Relaxed structures: IrCu8

In IrCu8, every Cu atom was replaced by Al or Ru. Each began in the structure of IrCu8, and the atoms and the lattice relaxed within its symmetry.

IrCu8 (I4/mmm), relaxed in PBEsol (VASP):
{"group": "I4/mmm", "cell": {"a": 7.611, "c": 3.641}, "sites": [["Cu", "8h", 0.1693, 0.1693, 0.5], ["Cu", "8i", 0, 0.3361, 0], ["Ir", "2a", 0, 0, 0]]}

IrCu8 (I4/mmm), relaxed in GAM (VASP):
{"group": "I4/mmm", "cell": {"a": 7.845, "c": 3.733}, "sites": [["Cu", "8h", 0.1686, 0.1686, 0.5], ["Cu", "8i", 0, 0.3347, 0], ["Ir", "2a", 0, 0, 0]]}

IrAl8 (I4/mmm), relaxed in GAM (VASP):
{"group": "I4/mmm", "cell": {"a": 8.302, "c": 3.89}, "sites": [["Al", "8h", 0.1629, 0.1629, 0.5], ["Al", "8i", 0, 0.3284, 0], ["Ir", "2a", 0, 0, 0]]}

IrRu8 (I4/mmm), relaxed in GAM (VASP):
{"group": "I4/mmm", "cell": {"a": 8.076, "c": 3.805}, "sites": [["Ir", "2a", 0, 0, 0], ["Ru", "8h", 0.1675, 0.1675, 0.5], ["Ru", "8i", 0, 0.334, 0]]}

IrRu8 (I4/mmm), held on the lattice of IrCu8, relaxed in r2SCAN (VASP):
{"group": "I4/mmm", "cell": {"a": 7.635, "c": 3.662}, "sites": [["Ir", "2a", 0, 0, 0], ["Ru", "8h", 0.1677, 0.1677, 0.5], ["Ru", "8i", 0, 0.3344, 0]]}

IrRu8 (I4/mmm), held on the lattice of IrCu8, relaxed in PBEsol (VASP):
{"group": "I4/mmm", "cell": {"a": 7.61, "c": 3.642}, "sites": [["Ir", "2a", 0, 0, 0], ["Ru", "8h", 0.1677, 0.1677, 0.5], ["Ru", "8i", 0, 0.3344, 0]]}

IrRu8 (I4/mmm), held on the lattice of IrCu8, relaxed in GAM (VASP):
{"group": "I4/mmm", "cell": {"a": 7.844, "c": 3.733}, "sites": [["Ir", "2a", 0, 0, 0], ["Ru", "8h", 0.1675, 0.1675, 0.5], ["Ru", "8i", 0, 0.3342, 0]]}
